Relaxed structures: Ti3Mo3CN5

In Ti3Mo3CN5, every Ti atom was replaced by Cr, Zr, Nb or Hf. Each began in the structure of Ti3Mo3CN5, and the atoms and the lattice relaxed within its symmetry.

Hf3Mo3CN5 (P3m1), held on the lattice of Ti3Mo3CN5, relaxed in PBE (VASP):
{"group": "P3m1", "cell": {"a": 2.991, "c": 15.401}, "sites": [["C", "1a", 0, 0, 0.0875], ["Hf", "1b", "1/3", "2/3", 0.0025], ["Hf", "1b", "1/3", "2/3", 0.4966], ["Hf", "1c", "2/3", "1/3", 0.6679], ["Mo", "1a", 0, 0, 0.3336], ["Mo", "1a", 0, 0, 0.8335], ["Mo", "1c", "2/3", "1/3", 0.1621], ["N", "1a", 0, 0, 0.5825], ["N", "1b", "1/3", "2/3", 0.2528], ["N", "1b", "1/3", "2/3", 0.7507], ["N", "1c", "2/3", "1/3", 0.4141], ["N", "1c", "2/3", "1/3", 0.9161]]}
